Ga5Sb2P2As (P1)

This crystal was derived from Ga5P4As (I-4; itself made from GaP by substitution) by replacing 50% of the P by Sb in an ordered pattern.

How was it computed?
Structure relaxed by PBE in the program VASP. Also run on that structure: the hybrid HSE06@PBE (GPAW). Relaxed separately: the machine-learned potential PET-OMat-S+D3(BJ).

Computing times, on virtual CPUs of a shared server
Method | k-points | One run
PBE (VASP) | 5×5×5 | not given
rSCAN (GPAW) | 5×5×5 | 8.8 min on 8 CPUs
HSE06@PBE (GPAW) | 3×3×3 | 4.9 min on 2 CPUs
PET-OMat-S+D3(BJ) | n/a | under 1 s on 1 CPU
One run is the wall time to compute the 10-atom cell from scratch, at fixed geometry with those k-points, plus any analysis of its bands, orbitals and charges, which differs between methods.

The formation energy's elemental references include orthorhombic P.

Where are the atoms?
The crystal is triclinic (P1). Its primitive cell in POSCAR format:
Ga5Sb2P2As
1.0
4.6264 4.6077 2.9156
-4.6266 -4.6084 2.9169
4.5988 -4.58 -2.9159
Sb P Ga As
2 2 5 1
Direct
0.1997 0.6056 0.8037
0.5995 0.7972 0.3961
0.399 0.1961 0.5985
0.7945 0.4048 0.2005
0.6885 0.9964 0.1026
0.0741 0.1489 0.7072
0.4472 0.3253 0.302
0.815 0.5272 0.9033
0.2272 0.7545 0.485
0.0053 0.9942 0.0013

What does the calculation predict?
Method | Band gap (eV) | Formation energy (eV/atom) | Volume per atom (Å³) | Bulk modulus (GPa)
PBE | 0.37 | −0.272 | 24.72 | n/a
HSE06@PBE | 1.05 | n/a | n/a | n/a
PET-OMat-S+D3(BJ) | n/a | −0.227 | 23.84 | 63

In PBE the gap is direct; the valence edge is mainly Sb p, P p and Ga p.

What is known of its stability?
At 0 K, PET-OMat-S+D3(BJ) finds no imaginary vibration in a supercell of 80 atoms. Its PBE energy of mixing from Ga5P4As and Ga5Sb4As in the I-4 structure is +27 meV/atom.